Cd3Hg2Zn2Te7 (R3m)

The starting structure is that of HgTe (F-43m), with 3/7 of the Hg replaced by Cd and 2/7 of the Hg replaced by Zn in one ordered arrangement.

Method
VASP relaxed the cell in PBE, with PBE PAW potentials (Zn, Cd, Te, Hg), a 450 eV cutoff, Gaussian smearing of 0.02 eV. A copy was also relaxed with the machine-learned potential PET-OMat-S+D3(BJ).

Computing times, on virtual CPUs of a shared server
Method | k-points | One run
PBE (VASP) | 6×6×6 | 1.8 min on 8 CPUs
revTPSS (VASP) | 6×6×6 | 34 min on 16 CPUs
HSE03 (VASP) | 3×3×3 | 13 min on 16 CPUs
PET-OMat-S+D3(BJ) | n/a | under 1 s on 1 CPU
One run is the wall time to compute the 14-atom cell from scratch, at fixed geometry with those k-points, plus any analysis of its bands, orbitals and charges, which differs between methods.

Structure
The crystal is trigonal (R3m). Its primitive cell in extended XYZ format, in Å:
14
Lattice="-2.3001 3.9839 0 2.3001 3.9839 0 -2.3001 -1.328 -26.3448" pbc="T T T"
Zn 0 2.656 -15.19
Zn -2.3 1.328 -18.652
Cd 0 2.656 -26.233
Cd 0 5.312 -7.662
Cd -2.3 3.984 -11.543
Te -2.3 3.984 -2.748
Te 0 2.656 -6.649
Te 0 5.312 -10.521
Te -2.3 3.984 -14.405
Te 0 2.656 -17.875
Te -2.3 1.328 -21.328
Te -2.3 3.984 -25.221
Hg 0 2.656 -3.787
Hg -2.3 3.984 -22.358

Zn has 4 Te at 2.68 to 2.77 Å; Cd has 4 Te at 2.84 to 2.86 Å; Hg has 4 Te at 2.85 to 2.86 Å.

Properties
Property | Method and value
Formation energy (eV/atom) | PBE gives −0.357, PET-OMat-S+D3(BJ) gives −0.268
Bulk modulus (GPa) | PET-OMat-S+D3(BJ) gives 41

Stability
At 0 K, PET-OMat-S+D3(BJ) finds no imaginary vibration in a supercell of 56 atoms.